Relaxed structures: RhCo2

In RhCo2, every Rh atom was replaced by Ni, Ir or Pt. Each began in the structure of RhCo2, and the atoms and the lattice relaxed within its symmetry.

RhCo2 (Fd-3m), spin-polarized, relaxed in LDA (GPAW):
{"group": "Fd-3m", "origin": 2, "cell": {"a": 6.508}, "sites": [["Co", "16c", 0, 0, 0], ["Rh", "8b", 0.125, 0.125, 0.625]]}

RhCo2 (Fd-3m), spin-polarized, relaxed in BEEF-vdW (VASP):
{"group": "Fd-3m", "origin": 2, "cell": {"a": 6.678}, "sites": [["Co", "16c", 0, 0, 0], ["Rh", "8b", 0.125, 0.125, 0.625]]}

RhCo2 (Fd-3m), spin-polarized, relaxed in r2SCAN (GPAW):
{"group": "Fd-3m", "origin": 2, "cell": {"a": 6.632}, "sites": [["Co", "16c", 0, 0, 0], ["Rh", "8b", 0.125, 0.125, 0.625]]}

NiCo2 (Fd-3m), spin-polarized, relaxed in BEEF-vdW (VASP):
{"group": "Fd-3m", "origin": 2, "cell": {"a": 6.548}, "sites": [["Co", "16c", 0, 0, 0], ["Ni", "8b", 0.125, 0.125, 0.625]]}

IrCo2 (Fd-3m), spin-polarized, relaxed in LDA (GPAW):
{"group": "Fd-3m", "origin": 2, "cell": {"a": 6.499}, "sites": [["Co", "16c", 0, 0, 0], ["Ir", "8b", 0.125, 0.125, 0.625]]}

IrCo2 (Fd-3m), spin-polarized, relaxed in BEEF-vdW (VASP):
{"group": "Fd-3m", "origin": 2, "cell": {"a": 6.674}, "sites": [["Co", "16c", 0, 0, 0], ["Ir", "8b", 0.125, 0.125, 0.625]]}

IrCo2 (Fd-3m), spin-polarized, relaxed in r2SCAN (GPAW):
{"group": "Fd-3m", "origin": 2, "cell": {"a": 6.625}, "sites": [["Co", "16c", 0, 0, 0], ["Ir", "8b", 0.125, 0.125, 0.625]]}

PtCo2 (Fd-3m), spin-polarized, relaxed in PBEsol (VASP):
{"group": "Fd-3m", "origin": 2, "cell": {"a": 6.61}, "sites": [["Co", "16c", 0, 0, 0], ["Pt", "8b", 0.125, 0.125, 0.625]]}

PtCo2 (Fd-3m), spin-polarized, relaxed in BEEF-vdW (VASP):
{"group": "Fd-3m", "origin": 2, "cell": {"a": 6.742}, "sites": [["Co", "16c", 0, 0, 0], ["Pt", "8b", 0.125, 0.125, 0.625]]}

NiCo2 (Fd-3m), held on the lattice of RhCo2, spin-polarized, relaxed in PBEsol (VASP):
{"group": "Fd-3m", "origin": 2, "cell": {"a": 6.55}, "sites": [["Co", "16c", 0, 0, 0], ["Ni", "8b", 0.125, 0.125, 0.625]]}

NiCo2 (Fd-3m), held on the lattice of RhCo2, spin-polarized, relaxed in BEEF-vdW (VASP):
{"group": "Fd-3m", "origin": 2, "cell": {"a": 6.678}, "sites": [["Co", "16c", 0, 0, 0], ["Ni", "8b", 0.125, 0.125, 0.625]]}
